Relaxed structures: TaTiSi2

The outermost plane of Ti on both faces of a (100) film of TaTiSi2 was replaced by V, Zr or Nb. The film has 16 atoms in its cell. They relaxed, at the in-plane lattice that an earlier step gave it.

A (100) film of TaTiSi2, about 7 Å thick (on the ordered crystal's own axes), relaxed in PBE (VASP):
16
Lattice="7.5399 0 0 0 4.5597 0 0 0 18.3569" pbc="T T F"
Si 1.874 0.231 6.447
Si 5.666 0.231 6.447
Ti 3.77 2.511 6.46
Ta 0 2.511 6.582
Si 1.951 2.511 8.226
Si 5.589 2.511 8.226
Ta 0 0.231 8.331
Ti 3.77 0.231 8.316
Ta 0 2.511 10.026
Ti 3.77 2.511 10.041
Si 1.951 0.231 10.131
Si 5.589 0.231 10.131
Ta 0 0.231 11.775
Ti 3.77 0.231 11.896
Si 1.874 2.511 11.91
Si 5.666 2.511 11.91

A (100) film of TaTiSi2, about 7 Å thick (on the ordered crystal's own axes), with V for the outermost Ti, spin-polarized, relaxed in PBE (VASP):
16
Lattice="7.5399 0 0 0 4.5597 0 0 0 18.4629" pbc="T T F"
Si 1.913 0.231 6.513
Si 5.627 0.231 6.513
Ta 0 2.511 6.632
V 3.77 2.511 6.695
Si 1.937 2.511 8.284
Si 5.603 2.511 8.284
Ta 0 0.231 8.365
Ti 3.77 0.231 8.352
Ta 0 2.511 10.098
Ti 3.77 2.511 10.111
Si 1.937 0.231 10.179
Si 5.603 0.231 10.179
Ta 0 0.231 11.831
V 3.77 0.231 11.768
Si 1.913 2.511 11.95
Si 5.627 2.511 11.95

A (100) film of TaTiSi2, about 7 Å thick (on the ordered crystal's own axes), with Zr for the outermost Ti, relaxed in PBE (VASP):
16
Lattice="7.5399 0 0 0 4.5597 0 0 0 18.4629" pbc="T T F"
Zr 3.77 2.511 6.353
Si 1.835 0.231 6.455
Si 5.705 0.231 6.455
Ta 0 2.511 6.631
Si 1.945 2.511 8.3
Si 5.594 2.511 8.3
Ta 0 0.231 8.385
Ti 3.77 0.231 8.376
Ta 0 2.511 10.078
Ti 3.77 2.511 10.087
Si 1.945 0.231 10.163
Si 5.594 0.231 10.163
Ta 0 0.231 11.832
Si 1.835 2.511 12.008
Si 5.705 2.511 12.008
Zr 3.77 0.231 12.11

A (100) film of TaTiSi2, about 7 Å thick (on the ordered crystal's own axes), with Nb for the outermost Ti, relaxed in PBE (VASP):
16
Lattice="7.5399 0 0 0 4.5597 0 0 0 18.4629" pbc="T T F"
Si 1.908 0.231 6.487
Si 5.632 0.231 6.487
Ta 0 2.511 6.631
Nb 3.77 2.511 6.565
Ta 0 0.231 8.35
Si 1.925 2.511 8.302
Si 5.615 2.511 8.302
Ti 3.77 0.231 8.36
Ta 0 2.511 10.113
Ti 3.77 2.511 10.103
Si 1.925 0.231 10.161
Si 5.615 0.231 10.161
Ta 0 0.231 11.832
Nb 3.77 0.231 11.898
Si 1.908 2.511 11.976
Si 5.632 2.511 11.976
